Relaxed structures: MnPd5Bi

One point defect at a time was put into MnPd5Bi: Mn vacancy; Pd-on-Mn antisite; Mn-on-Pd antisite (10-fold site). The perfect cell has 28 atoms. Its lattice was held, and the atoms relaxed.

A neutral Mn vacancy in MnPd5Bi (P4/mmm), 28-atom cell, spin-polarized, relaxed in PBEsol:
{"group": "I4/mmm", "cell": {"a": 7.826, "c": 15.327}, "sites": [["Bi", "8f", 0.25, 0.25, 0.25], ["Mn", "2b", 0, 0, 0.5], ["Mn", "4c", 0, 0.5, 0], ["Pd", "8h", 0.2493, 0.2493, 0.5], ["Pd", "16n", 0, 0.2467, 0.1218], ["Pd", "16n", 0, 0.2515, 0.3765]]}

A neutral Pd-on-Mn antisite in MnPd5Bi (P4/mmm), 28-atom cell, spin-polarized, relaxed in PBEsol:
{"group": "I4/mmm", "cell": {"a": 7.826, "c": 15.327}, "sites": [["Bi", "8f", 0.25, 0.25, 0.25], ["Mn", "2b", 0, 0, 0.5], ["Mn", "4c", 0, 0.5, 0], ["Pd", "2a", 0, 0, 0], ["Pd", "8h", 0.2483, 0.2483, 0.5], ["Pd", "16n", 0, 0.2498, 0.376], ["Pd", "16n", 0, 0.2506, 0.1241]]}

A neutral Mn-on-Pd antisite (10-fold site) in MnPd5Bi (P4/mmm), 28-atom cell, spin-polarized, relaxed in PBEsol:
28
Lattice="0 7.8258 0 -7.8258 0 0 3.9129 3.9129 7.6633" pbc="T T T"
Pd -5.949 1.956 0.01
Pd -1.877 1.956 0.01
Mn -3.913 3.914 0.02
Pd -5.856 5.869 0.016
Pd -1.97 5.869 0.016
Mn -3.913 7.824 0.02
Mn 0 1.956 1.839
Pd -3.913 1.956 1.861
Pd -5.933 3.885 1.895
Pd -1.892 3.885 1.895
Pd -3.913 5.869 1.919
Pd 0 5.869 1.876
Pd -5.933 7.854 1.895
Pd -1.892 7.854 1.895
Bi -1.932 5.869 3.835
Bi 1.932 5.869 3.835
Bi -5.841 9.782 3.861
Bi -1.985 9.782 3.861
Pd -3.913 5.869 5.73
Pd -1.946 3.919 5.786
Pd 1.946 3.919 5.786
Pd 0 5.869 5.819
Pd -1.946 7.82 5.786
Pd 1.946 7.82 5.786
Pd -3.913 9.782 5.766
Pd 0 9.782 5.777
Mn -3.913 7.889 7.583
Mn -3.913 11.676 7.583
